Relaxed structures: SrAlSi

In SrAlSi, one Al atom in 8 was replaced by Ga, Cd or In. All runs used one cell of 24 atoms, in which the atoms and the lattice relaxed.

SrAlSi (P-6m2), relaxed in r2SCAN (VASP):
{"group": "P-6m2", "cell": {"a": 4.251, "c": 4.778}, "sites": [["Al", "1d", "1/3", "2/3", 0.5], ["Si", "1b", 0, 0, 0.5], ["Sr", "1e", "2/3", "1/3", 0]]}

Ga substituting for Al in SrAlSi (P-6m2), 1 in 8, relaxed in r2SCAN (VASP):
{"group": "P-6m2", "cell": {"a": 8.484, "c": 9.547}, "sites": [["Al", "1b", 0, 0, 0.5], ["Al", "3j", 0.5001, 0.0001, 0], ["Al", "3k", 0.0006, 0.5003, 0.5], ["Ga", "1a", 0, 0, 0], ["Si", "1c", "1/3", "2/3", 0], ["Si", "1d", "1/3", "2/3", 0.5], ["Si", "3j", 0.3323, 0.1661, 0], ["Si", "3k", 0.3331, 0.1666, 0.5], ["Sr", "2i", "2/3", "1/3", 0.2506], ["Sr", "6n", 0.1656, 0.3313, 0.2489]]}

Ga substituting for Al in SrAlSi (P-6m2), 1 in 8, relaxed in PBEsol (Quantum ESPRESSO):
{"group": "P-6m2", "cell": {"a": 8.452, "c": 9.306}, "sites": [["Al", "1b", 0, 0, 0.5], ["Al", "3j", 0.5001, 0.0002, 0], ["Al", "3k", 0.0006, 0.5003, 0.5], ["Ga", "1a", 0, 0, 0], ["Si", "1c", "1/3", "2/3", 0], ["Si", "1d", "1/3", "2/3", 0.5], ["Si", "3j", 0.332, 0.166, 0], ["Si", "3k", 0.3331, 0.1666, 0.5], ["Sr", "2i", "2/3", "1/3", 0.2506], ["Sr", "6n", 0.1658, 0.3316, 0.249]]}

Cd substituting for Al in SrAlSi (P-6m2), 1 in 8, relaxed in r2SCAN (VASP):
{"group": "P-6m2", "cell": {"a": 8.567, "c": 9.504}, "sites": [["Al", "1b", 0, 0, 0.5], ["Al", "3j", 0.501, 0.002, 0], ["Al", "3k", 0.5003, 0.0005, 0.5], ["Cd", "1a", 0, 0, 0], ["Si", "1c", "1/3", "2/3", 0], ["Si", "1d", "1/3", "2/3", 0.5], ["Si", "3j", 0.3413, 0.1706, 0], ["Si", "3k", 0.3332, 0.1666, 0.5], ["Sr", "2i", "2/3", "1/3", 0.2479], ["Sr", "6n", 0.1672, 0.3345, 0.2497]]}

Cd substituting for Al in SrAlSi (P-6m2), 1 in 8, relaxed in PBEsol (Quantum ESPRESSO):
{"group": "P-6m2", "cell": {"a": 8.524, "c": 9.288}, "sites": [["Al", "1b", 0, 0, 0.5], ["Al", "3j", 0.5009, 0.0018, 0], ["Al", "3k", 0.5002, 0.0005, 0.5], ["Cd", "1a", 0, 0, 0], ["Si", "1c", "1/3", "2/3", 0], ["Si", "1d", "1/3", "2/3", 0.5], ["Si", "3j", 0.3405, 0.1703, 0], ["Si", "3k", 0.3332, 0.1666, 0.5], ["Sr", "2i", "2/3", "1/3", 0.2482], ["Sr", "6n", 0.1673, 0.3346, 0.2497]]}

In substituting for Al in SrAlSi (P-6m2), 1 in 8, relaxed in r2SCAN (VASP):
{"group": "P-6m2", "cell": {"a": 8.556, "c": 9.549}, "sites": [["Al", "1b", 0, 0, 0.5], ["Al", "3j", 0.0008, 0.5004, 0], ["Al", "3k", 0.5001, 0.0001, 0.5], ["In", "1a", 0, 0, 0], ["Si", "1c", "1/3", "2/3", 0], ["Si", "1d", "1/3", "2/3", 0.5], ["Si", "3j", 0.3456, 0.1728, 0], ["Si", "3k", 0.3332, 0.1666, 0.5], ["Sr", "2i", "2/3", "1/3", 0.251], ["Sr", "6n", 0.1674, 0.3348, 0.2513]]}

In substituting for Al in SrAlSi (P-6m2), 1 in 8, relaxed in PBEsol (Quantum ESPRESSO):
{"group": "P-6m2", "cell": {"a": 8.52, "c": 9.308}, "sites": [["Al", "1b", 0, 0, 0.5], ["Al", "3j", 0.0012, 0.5006, 0], ["Al", "3k", 0.5001, 0.0002, 0.5], ["In", "1a", 0, 0, 0], ["Si", "1c", "1/3", "2/3", 0], ["Si", "1d", "1/3", "2/3", 0.5], ["Si", "3j", 0.3452, 0.1726, 0], ["Si", "3k", 0.3331, 0.1666, 0.5], ["Sr", "2i", "2/3", "1/3", 0.251], ["Sr", "6n", 0.1676, 0.3353, 0.2514]]}
